Relaxed structures: GeBrI

Biaxial strain was applied to a sheet of GeBrI in its plane. Positive strain is tensile. Only the atoms relaxed in the strained cells.

A sheet of GeBrI, +0.5% biaxial strain in its plane, relaxed in PBEsol (VASP):
3
Lattice="4.1092 0 0 -2.0546 3.5587 0 0 0 16.0866" pbc="T T F"
I 2.055 1.186 6.394
Ge 0 0 8.181
Br 0 2.372 9.69

A sheet of GeBrI, +1% biaxial strain in its plane, relaxed in PBEsol (VASP):
3
Lattice="4.1297 0 0 -2.0648 3.5764 0 0 0 16.0866" pbc="T T F"
I 2.065 1.192 6.403
Ge 0 0 8.182
Br 0 2.384 9.679

A sheet of GeBrI, +1.5% biaxial strain in its plane, relaxed in PBEsol (VASP):
3
Lattice="4.1501 0 0 -2.0751 3.5941 0 0 0 16.0866" pbc="T T F"
I 2.075 1.198 6.413
Ge 0 0 8.183
Br 0 2.396 9.669
